Relaxed structures: Pd4GeSi3

In Pd4GeSi3, one Ge atom in 4 was replaced by As or Sn. All runs used one cell of 32 atoms, in which the atoms and the lattice relaxed.

As substituting for Ge in Pd4GeSi3 (R3), 1 in 4, relaxed in PBE (VASP):
{"group": "R3", "cell": {"a": 13.727, "c": 8.836}, "sites": [["As", "3a", 0, 0, 0.1514], ["Ge", "9b", 0.1668, 0.334, 0.4865], ["Pd", "3a", 0, 0, 0.8257], ["Pd", "9b", 0.0161, 0.6322, 0.3906], ["Pd", "9b", 0.0173, 0.1327, 0.3945], ["Pd", "9b", 0.0349, 0.2184, 0.7248], ["Pd", "9b", 0.1662, 0.8328, 0.1645], ["Pd", "9b", 0.1821, 0.4649, 0.7263], ["Si", "9b", 0.0529, 0.3554, 0.9478], ["Si", "9b", 0.0533, 0.856, 0.9448], ["Si", "9b", 0.1368, 0.114, 0.6136], ["Si", "9b", 0.1439, 0.6973, 0.9475]]}

Sn substituting for Ge in Pd4GeSi3 (R3), 1 in 4, relaxed in PBE (VASP):
{"group": "R3", "cell": {"a": 13.801, "c": 8.845}, "sites": [["Ge", "9b", 0.0005, 0.5015, 0.1514], ["Pd", "3a", 0, 0, 0.8314], ["Pd", "9b", 0.0003, 0.5015, 0.8336], ["Pd", "9b", 0.0142, 0.1316, 0.3993], ["Pd", "9b", 0.0144, 0.6303, 0.3895], ["Pd", "9b", 0.0331, 0.2144, 0.7252], ["Pd", "9b", 0.1746, 0.4577, 0.7202], ["Si", "9b", 0.0551, 0.3585, 0.9481], ["Si", "9b", 0.056, 0.855, 0.9427], ["Si", "9b", 0.1375, 0.1151, 0.6161], ["Si", "9b", 0.1444, 0.7005, 0.9462], ["Sn", "3a", 0, 0, 0.1514]]}
